Relaxed structures: MnRuIrGe

One point defect at a time was put into MnRuIrGe: Ru vacancy; Mn-on-Ru antisite. The perfect cell has 32 atoms. Its lattice was held, and the atoms relaxed.

MnRuIrGe (F-43m), spin-polarized, relaxed in PBEsol:
{"group": "F-43m", "cell": {"a": 5.982}, "sites": [["Ge", "4b", 0, 0, 0.5], ["Ir", "4c", 0.25, 0.25, 0.25], ["Mn", "4a", 0, 0, 0], ["Ru", "4d", 0.25, 0.25, 0.75]]}

A neutral Ru vacancy in MnRuIrGe (F-43m), 32-atom cell, spin-polarized, relaxed in PBEsol:
{"group": "F-43m", "cell": {"a": 11.965}, "sites": [["Ge", "16e", 0.1236, 0.1236, 0.3764], ["Ge", "16e", 0.129, 0.129, 0.871], ["Ir", "4a", 0, 0, 0], ["Ir", "4b", 0, 0, 0.5], ["Ir", "24g", 0.0035, 0.25, 0.25], ["Mn", "16e", 0.1245, 0.1245, 0.1245], ["Mn", "16e", 0.1311, 0.1311, 0.6311], ["Ru", "4c", 0.25, 0.25, 0.25], ["Ru", "24f", 0, 0, 0.2497]]}

A neutral Ru vacancy in MnRuIrGe (F-43m), 32-atom cell, spin-polarized, relaxed in r2SCAN:
{"group": "F-43m", "cell": {"a": 12.037}, "sites": [["Ge", "16e", 0.1233, 0.1233, 0.3767], ["Ge", "16e", 0.1272, 0.1272, 0.8728], ["Ir", "4a", 0, 0, 0], ["Ir", "4b", 0, 0, 0.5], ["Ir", "24g", 0.0036, 0.25, 0.25], ["Mn", "16e", 0.1247, 0.1247, 0.1247], ["Mn", "16e", 0.132, 0.132, 0.632], ["Ru", "4c", 0.25, 0.25, 0.25], ["Ru", "24f", 0, 0, 0.2503]]}

A neutral Mn-on-Ru antisite in MnRuIrGe (F-43m), 32-atom cell, spin-polarized, relaxed in PBEsol (doubtful):
{"group": "F-43m", "cell": {"a": 11.965}, "sites": [["Ge", "16e", 0.1249, 0.1249, 0.3751], ["Ge", "16e", 0.1258, 0.1258, 0.8742], ["Ir", "4a", 0, 0, 0], ["Ir", "4b", 0, 0, 0.5], ["Ir", "24g", 0.0019, 0.25, 0.75], ["Mn", "4d", 0.25, 0.25, 0.75], ["Mn", "16e", 0.1252, 0.1252, 0.1252], ["Mn", "16e", 0.1269, 0.1269, 0.6269], ["Ru", "4c", 0.25, 0.25, 0.25], ["Ru", "24f", 0, 0, 0.2506]]}

A neutral Mn-on-Ru antisite in MnRuIrGe (F-43m), 32-atom cell, spin-polarized, relaxed in r2SCAN:
{"group": "F-43m", "cell": {"a": 12.037}, "sites": [["Ge", "16e", 0.1221, 0.1221, 0.8779], ["Ge", "16e", 0.1258, 0.1258, 0.3742], ["Ir", "4a", 0, 0, 0], ["Ir", "4b", 0, 0, 0.5], ["Ir", "24g", 0.0049, 0.25, 0.75], ["Mn", "4d", 0.25, 0.25, 0.75], ["Mn", "16e", 0.1234, 0.1234, 0.6234], ["Mn", "16e", 0.1259, 0.1259, 0.1259], ["Ru", "4c", 0.25, 0.25, 0.25], ["Ru", "24f", 0, 0, 0.2507]]}
